Relaxed structures: LaScGa2

One point defect at a time was put into LaScGa2: Ga vacancy; Sc-on-La antisite; H interstitial. The perfect cell has 32 atoms. Its lattice was held, and the atoms relaxed.

LaScGa2 (Fm-3m), relaxed in PBEsol:
{"group": "Fm-3m", "cell": {"a": 7.057}, "sites": [["Ga", "8c", 0.25, 0.25, 0.25], ["La", "4a", 0, 0, 0], ["Sc", "4b", 0, 0, 0.5]]}

A neutral Ga vacancy in LaScGa2 (Fm-3m), 32-atom cell, relaxed in r2SCAN:
{"group": "F-43m", "cell": {"a": 14.294}, "sites": [["Ga", "4b", 0, 0, 0.5], ["Ga", "4c", 0.25, 0.25, 0.25], ["Ga", "4d", 0.25, 0.25, 0.75], ["Ga", "24f", 0, 0, 0.246], ["Ga", "24g", 0.0017, 0.25, 0.25], ["La", "16e", 0.1214, 0.1214, 0.1214], ["La", "16e", 0.1244, 0.1244, 0.6244], ["Sc", "16e", 0.1265, 0.1265, 0.3735], ["Sc", "16e", 0.1265, 0.1265, 0.8735]]}

A neutral Ga vacancy in LaScGa2 (Fm-3m), 32-atom cell, relaxed in PBEsol:
{"group": "F-43m", "cell": {"a": 14.113}, "sites": [["Ga", "4b", 0, 0, 0.5], ["Ga", "4c", 0.25, 0.25, 0.25], ["Ga", "4d", 0.25, 0.25, 0.75], ["Ga", "24f", 0, 0, 0.248], ["Ga", "24g", 0.0023, 0.25, 0.25], ["La", "16e", 0.1206, 0.1206, 0.1206], ["La", "16e", 0.1252, 0.1252, 0.6252], ["Sc", "16e", 0.1258, 0.1258, 0.8742], ["Sc", "16e", 0.1263, 0.1263, 0.3737]]}

A neutral Sc-on-La antisite in LaScGa2 (Fm-3m), 32-atom cell, relaxed in r2SCAN:
{"group": "Fm-3m", "cell": {"a": 14.294}, "sites": [["Ga", "32f", 0.1177, 0.1177, 0.1177], ["Ga", "32f", 0.1249, 0.1249, 0.3751], ["La", "4b", 0, 0, 0.5], ["La", "24d", 0, 0.25, 0.25], ["Sc", "4a", 0, 0, 0], ["Sc", "8c", 0.25, 0.25, 0.25], ["Sc", "24e", 0, 0, 0.2484]]}

A neutral Sc-on-La antisite in LaScGa2 (Fm-3m), 32-atom cell, relaxed in PBEsol:
{"group": "Fm-3m", "cell": {"a": 14.113}, "sites": [["Ga", "32f", 0.1182, 0.1182, 0.1182], ["Ga", "32f", 0.1248, 0.1248, 0.3752], ["La", "4b", 0, 0, 0.5], ["La", "24d", 0, 0.25, 0.25], ["Sc", "4a", 0, 0, 0], ["Sc", "8c", 0.25, 0.25, 0.25], ["Sc", "24e", 0, 0, 0.2486]]}

A neutral H interstitial in LaScGa2 (Fm-3m), 32-atom cell, relaxed in r2SCAN:
{"group": "Imm2", "cell": {"a": 10.107, "b": 14.294, "c": 10.107}, "sites": [["Ga", "4d", 0, 0.1194, 0.7521], ["Ga", "4d", 0, 0.1259, 0.2488], ["Ga", "4d", 0, 0.3605, 0.2506], ["Ga", "4d", 0, 0.3754, 0.7467], ["Ga", "8e", 0.2485, 0.3739, 0.4996], ["Ga", "8e", 0.2495, 0.3763, 0.997], ["H", "2b", 0, 0.5, 0.2866], ["La", "4c", 0.2427, 0.5, 0.2494], ["La", "4c", 0.2491, 0, 0.2472], ["La", "4d", 0, 0.2466, 0.5044], ["La", "4d", 0, 0.2501, 0.9957], ["Sc", "2a", 0, 0, 0.001], ["Sc", "2a", 0, 0, 0.4985], ["Sc", "2b", 0, 0.5, 0.4993], ["Sc", "2b", 0, 0.5, 0.9905], ["Sc", "8e", 0.2487, 0.2496, 0.7494]]}

A neutral H interstitial in LaScGa2 (Fm-3m), 32-atom cell, relaxed in PBEsol:
{"group": "Imm2", "cell": {"a": 9.98, "b": 14.113, "c": 9.98}, "sites": [["Ga", "4d", 0, 0.1194, 0.7515], ["Ga", "4d", 0, 0.1261, 0.249], ["Ga", "4d", 0, 0.3598, 0.2503], ["Ga", "4d", 0, 0.3761, 0.7474], ["Ga", "8e", 0.2488, 0.3742, 0.4996], ["Ga", "8e", 0.2494, 0.3759, 0.9974], ["H", "2b", 0, 0.5, 0.2827], ["La", "4c", 0.2424, 0.5, 0.2495], ["La", "4c", 0.2489, 0, 0.2477], ["La", "4d", 0, 0.2471, 0.5046], ["La", "4d", 0, 0.2498, 0.9953], ["Sc", "2a", 0, 0, 0.0012], ["Sc", "2a", 0, 0, 0.4984], ["Sc", "2b", 0, 0.5, 0.4991], ["Sc", "2b", 0, 0.5, 0.9927], ["Sc", "8e", 0.2483, 0.2498, 0.7494]]}
